Relaxed structures: Mg2LaInSi

In Mg2LaInSi, every Mg atom was replaced by Ca or Cd. Each began in the structure of Mg2LaInSi, and the atoms and the lattice relaxed within its symmetry.

Mg2LaInSi (I4mm), relaxed in PBEsol (Quantum ESPRESSO):
{"group": "I4mm", "cell": {"a": 4.37, "c": 12.211}, "sites": [["In", "2a", 0, 0, 0.6185], ["La", "2a", 0, 0, 0.9991], ["Mg", "4b", 0, 0.5, 0.2699], ["Si", "2a", 0, 0, 0.4052]]}

Ca2LaInSi (I4mm), relaxed in PBEsol (Quantum ESPRESSO):
{"group": "I4mm", "cell": {"a": 4.584, "c": 13.502}, "sites": [["Ca", "4b", 0, 0.5, 0.2717], ["In", "2a", 0, 0, 0.6065], ["La", "2a", 0, 0, 0.9982], ["Si", "2a", 0, 0, 0.4147]]}

Cd2LaInSi (I4mm), relaxed in PBEsol (Quantum ESPRESSO):
{"group": "I4mm", "cell": {"a": 4.393, "c": 11.895}, "sites": [["Cd", "4b", 0, 0.5, 0.2687], ["In", "2a", 0, 0, 0.6198], ["La", "2a", 0, 0, 0.0004], ["Si", "2a", 0, 0, 0.405]]}

Cd2LaInSi (I4mm), held on the lattice of Mg2LaInSi, relaxed in r2SCAN (VASP):
{"group": "I4mm", "cell": {"a": 4.448, "c": 12.093}, "sites": [["Cd", "4b", 0, 0.5, 0.2683], ["In", "2a", 0, 0, 0.6199], ["La", "2a", 0, 0, 0.0004], ["Si", "2a", 0, 0, 0.4059]]}

Cd2LaInSi (I4mm), held on the lattice of Mg2LaInSi, relaxed in PBEsol (Quantum ESPRESSO):
{"group": "I4mm", "cell": {"a": 4.37, "c": 12.211}, "sites": [["Cd", "4b", 0, 0.5, 0.2692], ["In", "2a", 0, 0, 0.6195], ["La", "2a", 0, 0, 0.9977], ["Si", "2a", 0, 0, 0.4071]]}
